Computed properties of Pb3GeSe4 (R-3m)

Pb3GeSe4 was modelled from GeSe (R-3m) by replacing 75% of the Ge by Pb in an ordered pattern, then rearranging the Pb and Ge atoms into a pattern of space group Cm.

How was it computed?
Structure relaxed by r2SCAN+rVV10 in our DFT code. Also run on that structure: the hybrid HISS (our DFT code). Relaxed separately: rVV10 (our DFT code).

Computing times, on virtual CPUs of a shared AMD EPYC server
Method | k-points | One run
r2SCAN+rVV10 (our DFT code) | 4×4×4 | 48 s on 2 CPUs
r2SCAN+rVV10 (VASP) | 4×4×4 | not given
rVV10 (our DFT code) | 4×4×4 | 35 s on 2 CPUs
HISS (our DFT code) | 2×2×2 | 86 s on 2 CPUs
HSE06 (our DFT code) | 2×2×2 | 81 s on 2 CPUs
One run is the wall time to compute the 16-atom cell from scratch, at fixed geometry with those k-points, plus any analysis of its bands, orbitals and charges, which differs between methods.

Spin-orbit coupling is left out of the properties listed below, though the crystal holds Pb. HISS is a doubly range-separated hybrid on PBE, with exact exchange only at middle range.

Where are the atoms?
{"space_group": "R-3m (No. 166, hexagonal axes)", "abc_angstrom": [8.093, 8.093, 25.34], "angles": [90, 90, 120], "sites": [["Pb", "18h", 0.001, 0.5005, 0.1149], ["Ge", "6c", 0, 0, 0.111], ["Se", "6c", 0, 0, 0.3873], ["Se", "18h", 0.309, 0.1545, 0.0585]]}

Ge has 3 Se at 2.54 Å; Pb has 3 Se at 2.79 to 2.82 Å.

What is known of its stability?
The polar vibrations of monochalcogenides of Ge, Sn or Pb are sensitive to the pseudopotential, the basis and, with a narrow gap or none, the k-mesh. Under one functional, two programs can differ on them by tens of cm⁻¹, and even on whether the cell is stable, so a difference between methods needn't come from the functional. At 0 K, rVV10 finds no imaginary vibration at the zone centre.

What does the calculation predict?
Band gap (eV): r2SCAN+rVV10 gives 0.00, HISS gives 0.23, rVV10 gives 0.00
Formation energy (eV/atom): r2SCAN+rVV10 gives −0.377, rVV10 gives −0.317
Volume per atom (Å³): r2SCAN+rVV10 gives 29.95, rVV10 gives 30.89
Bulk modulus (GPa): rVV10 gives 27
Shear modulus (GPa): rVV10 gives 13

It has no band gap in r2SCAN+rVV10. The tight-binding model GFN1-xTB has no result, as it failed a test of convergence.